Orthorhombic In2Ga3BP6 from first principles

This crystal was derived from In2Ga3BAs6 (Pmm2; itself made from InAs by substitution) by replacing As by P.

The DFT code relaxed the cell in r2SCAN, with the DFT code's soft PAW datasets, plane waves to 500 eV, Gaussian smearing of 0.1 eV. That geometry also served for the hybrid HSE06.

Computing times, on virtual CPUs of a shared AMD EPYC server
Method | k-points | One run
r2SCAN | 7×7×2 | 1.7 min on 1 CPU
HISS | 4×4×1 | 92 s on 1 CPU
HSE06 | 7×7×2 | 1.9 min on 4 CPUs
One run is the wall time to compute the 12-atom cell from scratch, at fixed geometry with those k-points, plus any analysis of its bands, orbitals and charges, which differs between methods.

The formation energy's elemental references include orthorhombic P. For the thermal conductivity, force constants were fitted to randomly displaced supercells, with k-meshes of their own, for the phonons' Boltzmann equation with three-phonon, four-phonon and isotope scattering. The crystal is perfect, ordered and at its 0 K volume, and conduction and scattering by electrons are left out. With r2SCAN or PBEsol, half of about 90 measured crystals came within a fifth and nine in ten within a factor of 2, not counting the softest and most anharmonic, for which no value is given. A random alloy can conduct several times less than an ordered one, and tens of times less if its masses differ widely. A learned potential lacks long-range dipole forces, and is typically 10 to 25% from DFT.

The crystal is orthorhombic (Pmm2). Its primitive cell in POSCAR format:
In2Ga3BP6
1.0
3.8194 0 0
0 3.8197 0
0 0 16.7591
B Ga P In
1 3 6 2
Direct
0.5 0 0.4213
0 0.5 0.2765
0 0.5 0.566
0.5 0 0.7297
0 0 0.0032
0.5 0.5 0.1957
0 0 0.3591
0.5 0.5 0.4835
0 0 0.6476
0.5 0.5 0.8108
0.5 0 0.099
0 0.5 0.9075

Property | Method and value
Band gap (eV) | r2SCAN gives 0.63, HSE06 gives 1.10
Formation energy (eV/atom) | r2SCAN gives −0.291
Volume per atom (Å³) | r2SCAN gives 20.38
Mean lattice thermal conductivity at 300 K (W/(m K)) | r2SCAN gives 15.1

In r2SCAN the gap is nearly direct; the valence edge is mainly P p; the conduction edge is mainly B p. PBEsol in a DFT program disagrees on the band gap, giving 0.25 eV. The hybrid HISS in a DFT program disagrees on the band gap, giving 1.43 eV.

At 0 K, r2SCAN finds no imaginary vibration at the zone centre.